Tetragonal Be2GeSiBi4 from first principles

Be2GeSiBi4 was derived from Be2GeSiAs4 (I-4) by replacing As by Bi.

How was it computed?
The geometry is from r2SCAN (VASP, 500 eV cutoff) under symmetry constraints. Single-point runs followed with LDA+SOC (VASP). Values from the machine-learned potential PET-OMat-S follow a separate relaxation.

Computing times, on virtual CPUs of a shared Intel Xeon server
Method | k-points | One run
r2SCAN (VASP) | 9×9×9 | not given
r2SCAN (GPAW) | 9×9×9 | 7.6 min on 8 CPUs
LDA+SOC (VASP) | 9×9×9 | not given
SCAN (VASP) | 9×9×9 | not given
HSE06 (VASP) | 8×8×8 | not given
PET-OMat-S | n/a | under 1 s on 1 CPU
One run is the wall time to compute the 8-atom cell from scratch, at fixed geometry with those k-points, plus any analysis of its bands, orbitals and charges, which differs between methods. HSE06 (VASP) takes its exact exchange from every second k-point along each axis.

The density of states is a broadened average over interpolated bands, and can be 20% or more from the value at the Fermi level itself.

What does the calculation predict?
Formation energy (eV/atom): r2SCAN gives 0.258, PET-OMat-S gives 0.306
Volume per atom (Å³): r2SCAN gives 27.65, PET-OMat-S gives 28.64
Bulk modulus (GPa): PET-OMat-S gives 45
Density of states at E_F (states/eV per atom): r2SCAN gives 0.02, LDA+SOC gives 0.10

It has no band gap in r2SCAN.

What is known of its stability?
At 0 K, PET-OMat-S finds no imaginary vibration in a supercell of 64 atoms. In r2SCAN it is unstable against its elements.

Where are the atoms?
data_Be2GeSiBi4
_symmetry_space_group_name_H-M 'I-4'
_symmetry_Int_Tables_number 82
_cell_length_a 6.033
_cell_length_b 6.033
_cell_length_c 12.156
_cell_angle_alpha 90
_cell_angle_beta 90
_cell_angle_gamma 90
loop_
_atom_site_label
_atom_site_fract_x
_atom_site_fract_y
_atom_site_fract_z
Be1 0 0 0
Be2 0 0.5 0.25
Si1 0.5 0 0.25
Ge1 0 0 0.5
Bi1 0.2544 0.2785 0.3734